Relaxed structures: Nb3Ga

A uniaxial stress strained Nb3Ga along [001]. Positive strain is tensile. The atoms and the rest of the lattice relaxed, so that the only stress is the imposed one.

Nb3Ga (Pm-3n), -3% uniaxial strain along [001], relaxed in PBE (GPAW):
{"group": "P4_2/mmc", "cell": {"a": 5.225, "c": 5.021}, "sites": [["Ga", "2c", 0, 0.5, 0], ["Nb", "2e", 0, 0, 0.25], ["Nb", "4k", 0.2561, 0.5, 0.5]]}

Nb3Ga (Pm-3n), -1.5% uniaxial strain along [001], relaxed in PBE (GPAW):
{"group": "P4_2/mmc", "cell": {"a": 5.202, "c": 5.098}, "sites": [["Ga", "2c", 0, 0.5, 0], ["Nb", "2e", 0, 0, 0.25], ["Nb", "4k", 0.2539, 0.5, 0.5]]}

Nb3Ga (Pm-3n), +1.5% uniaxial strain along [001], relaxed in PBE (GPAW):
{"group": "P4_2/mmc", "cell": {"a": 5.15, "c": 5.254}, "sites": [["Ga", "2c", 0, 0.5, 0], ["Nb", "2e", 0, 0, 0.25], ["Nb", "4k", 0.2462, 0.5, 0.5]]}

Nb3Ga (Pm-3n), +3% uniaxial strain along [001], relaxed in PBE (GPAW):
{"group": "P4_2/mmc", "cell": {"a": 5.128, "c": 5.331}, "sites": [["Ga", "2c", 0, 0.5, 0], ["Nb", "2e", 0, 0, 0.25], ["Nb", "4k", 0.2435, 0.5, 0.5]]}

Nb3Ga (Pm-3n), +3% uniaxial strain along [001], other dimensions held, relaxed in PBE (GPAW):
{"group": "P4_2/mmc", "cell": {"a": 5.176, "c": 5.331}, "sites": [["Ga", "2c", 0, 0.5, 0], ["Nb", "2e", 0, 0, 0.25], ["Nb", "4k", 0.2446, 0.5, 0.5]]}
